Tetragonal GdCu8P4 from first principles

The starting structure is that of BaCu8P4 (I4/m), with Ba replaced by Gd.

VASP relaxed the atoms and the lattice in PBE+U, with PBE PAW potentials (P, Cu, Gd), a 520 eV cutoff, Gaussian smearing of 0.1 eV, U = 6 eV on Gd f and 7×7×7 k-points along the computed cell's own vectors. The spins are collinear and spin–orbit coupling is left out, so no moment has an orbital part. An atom's moment is the part within a sphere round it, so the atoms' moments needn't add up to the cell's. In a test, a search of spin orders like the one below ended with antiparallel spins for three in four known antiferromagnets, and with parallel ones for seven in eight ferromagnets.

Computing times, on virtual CPUs of a shared server
Method | k-points | Work | Runs | Total CPU time
PBE+U (VASP) | 7×7×7 | 1 cell of 13 atoms, relaxed | 7 | 40 h
A total includes any relaxation, mostly from another method's geometry, and further runs for band edges, spin states, other properties or references, whose cells and meshes can differ.

The PBE+U formation energy is against the pure elements, each relaxed by the same method, and has no fitted corrections. In a test on known compounds, such values lay typically 0.05 eV per atom from measured enthalpies, and over 0.18 in one case of ten. It doesn't show whether the crystal is stable against other compounds.

The crystal is tetragonal, I4/m (No. 87), with a = 9.902 Å, c = 3.828 Å. These and the sites are of the conventional cell, and the computed one has 13 atoms.

Element | Site | Position | Spin moment in PBE+U (μB)
P | 8h | 0.2601, 0.4412, 0 | −0.01
Cu | 8h | 0.3134, 0.2069, 0 | −0.01
Cu | 8h | 0.0349, 0.3630, 0 | −0.01
Gd | 2a | 0, 0, 0 | 6.90

Net spin moment of the 13-atom cell: PBE+U gives 7.06 μB
Formation energy: PBE+U gives −0.246 eV/atom
Volume: PBE+U gives 14.44 Å³ per atom

In PBE+U the state given has parallel spins, and no gap or one of under 0.1 eV. Its spins started with sizes of 7 μB on Gd. The crystal was first relaxed from a start with parallel spins, and two other patterns of signs were then tried at that geometry. The first state is the one given. The nearest other had antiparallel spins that cancel, and lay within 1 meV per atom of Gd of it, above or below. So small a difference leaves the true order open. The relaxation kept the symmetry of the atoms and their starting spins. Any distortions of under 0.02 Å were then averaged out.